Relaxed structures: GeSb2Se2Te2

In GeSb2Se2Te2, every Sb atom was replaced by Sc or Bi. Each began in the structure of GeSb2Se2Te2, and the atoms and the lattice relaxed within its symmetry.

GeSb2Se2Te2 (Imm2), unstable to distortion according to a learned potential, relaxed in r2SCAN (our DFT code):
{"group": "Imm2", "cell": {"a": 5.888, "b": 5.949, "c": 12.024}, "sites": [["Ge", "2a", 0, 0, 0.9834], ["Sb", "2a", 0, 0, 0.4721], ["Sb", "2b", 0, 0.5, 0.7436], ["Se", "2a", 0, 0, 0.2599], ["Se", "2b", 0, 0.5, 0.5154], ["Te", "2a", 0, 0, 0.7628], ["Te", "2b", 0, 0.5, 0.0128]]}

GeSb2Se2Te2 (Imm2), unstable to distortion according to a learned potential, relaxed in rev-vdW-DF2 (CP2K):
{"group": "Imm2", "cell": {"a": 5.952, "b": 6.031, "c": 12.021}, "sites": [["Ge", "2a", 0, 0, 0.9873], ["Sb", "2a", 0, 0, 0.4707], ["Sb", "2b", 0, 0.5, 0.7424], ["Se", "2a", 0, 0, 0.254], ["Se", "2b", 0, 0.5, 0.5114], ["Te", "2a", 0, 0, 0.7616], ["Te", "2b", 0, 0.5, 0.0226]]}

GeSc2Se2Te2 (Imm2), relaxed in r2SCAN (our DFT code):
{"group": "Imm2", "cell": {"a": 5.686, "b": 5.75, "c": 11.383}, "sites": [["Ge", "2a", 0, 0, 0.0261], ["Sc", "2a", 0, 0, 0.49], ["Sc", "2b", 0, 0.5, 0.7389], ["Se", "2a", 0, 0, 0.253], ["Se", "2b", 0, 0.5, 0.505], ["Te", "2a", 0, 0, 0.7416], ["Te", "2b", 0, 0.5, 0.9953]]}

GeSc2Se2Te2 (Imm2), relaxed in rev-vdW-DF2 (CP2K):
{"group": "Imm2", "cell": {"a": 5.692, "b": 5.78, "c": 11.366}, "sites": [["Ge", "2a", 0, 0, 0.0223], ["Sc", "2a", 0, 0, 0.4894], ["Sc", "2b", 0, 0.5, 0.7395], ["Se", "2a", 0, 0, 0.2557], ["Se", "2b", 0, 0.5, 0.5033], ["Te", "2a", 0, 0, 0.7423], ["Te", "2b", 0, 0.5, 0.9975]]}

GeBi2Se2Te2 (Imm2), unstable to distortion according to a learned potential, relaxed in r2SCAN (our DFT code):
{"group": "Imm2", "cell": {"a": 5.999, "b": 6.049, "c": 12.289}, "sites": [["Bi", "2a", 0, 0, 0.471], ["Bi", "2b", 0, 0.5, 0.7421], ["Ge", "2a", 0, 0, 0.985], ["Se", "2a", 0, 0, 0.2556], ["Se", "2b", 0, 0.5, 0.5125], ["Te", "2a", 0, 0, 0.7689], ["Te", "2b", 0, 0.5, 0.015]]}

GeBi2Se2Te2 (Imm2), unstable to distortion according to a learned potential, relaxed in rev-vdW-DF2 (CP2K):
{"group": "Imm2", "cell": {"a": 6.052, "b": 6.13, "c": 12.235}, "sites": [["Bi", "2a", 0, 0, 0.47], ["Bi", "2b", 0, 0.5, 0.7417], ["Ge", "2a", 0, 0, 0.9887], ["Se", "2a", 0, 0, 0.2493], ["Se", "2b", 0, 0.5, 0.5084], ["Te", "2a", 0, 0, 0.7664], ["Te", "2b", 0, 0.5, 0.0256]]}
